Computed properties of CuNi2Si (Fm-3m)

CuNi2Si was built from LiNi2Si (Fm-3m) by replacing Li by Cu.

Structure relaxed by r2SCAN in the program VASP. Relaxed separately: PBEsol (VASP) and the machine-learned potential SevenNet-0.

Computing times, on virtual CPUs of a shared Intel Xeon server
Method | k-points | One run
r2SCAN (VASP) | 11×11×11 | not given
r2SCAN (GPAW) | 11×11×11 | 3.9 min on 2 CPUs
PBEsol (VASP) | 11×11×11 | not given
r2SCAN+rVV10 (VASP) | 11×11×11 | not given
SevenNet-0 | n/a | under 1 s on 1 CPU
One run is the wall time to compute the 4-atom cell from scratch, at fixed geometry with those k-points, plus any analysis of its bands, orbitals and charges, which differs between methods.

A machine-learned potential finds that this structure, once disturbed, distorts and gains at least 11 meV per atom. The properties listed below are for a state with no moment on Ni. The Fermi velocity is from interpolated bands, which at times puts it 10 to 20% too low. The density of states is a broadened average over interpolated bands, and can be 20% or more from the value at the Fermi level itself.

data_CuNi2Si
_symmetry_space_group_name_H-M 'Fm-3m'
_symmetry_Int_Tables_number 225
_cell_length_a 5.561
_cell_length_b 5.561
_cell_length_c 5.561
_cell_angle_alpha 90
_cell_angle_beta 90
_cell_angle_gamma 90
loop_
_atom_site_label
_atom_site_fract_x
_atom_site_fract_y
_atom_site_fract_z
Cu1 0 0 0.5
Si1 0 0 0
Ni1 0.25 0.25 0.25

At 0 K, PBEsol finds almost no stiffness against one strain.

Property | Method and value
Formation energy (eV/atom) | r2SCAN gives −0.341, PBEsol gives −0.408, SevenNet-0 gives −0.349
Volume per atom (Å³) | r2SCAN gives 10.75, PBEsol gives 10.71, SevenNet-0 gives 11.06
Density of states at E_F (states/eV per atom) | r2SCAN gives 0.49, PBEsol gives 0.52
Highest phonon at Γ (cm⁻¹) | PBEsol gives 303, SevenNet-0 gives 260
Mean Fermi velocity (10⁵ m/s) | r2SCAN gives 6.3, PBEsol gives 6.1

It has no band gap in r2SCAN, and the states at the Fermi level are mainly Ni d.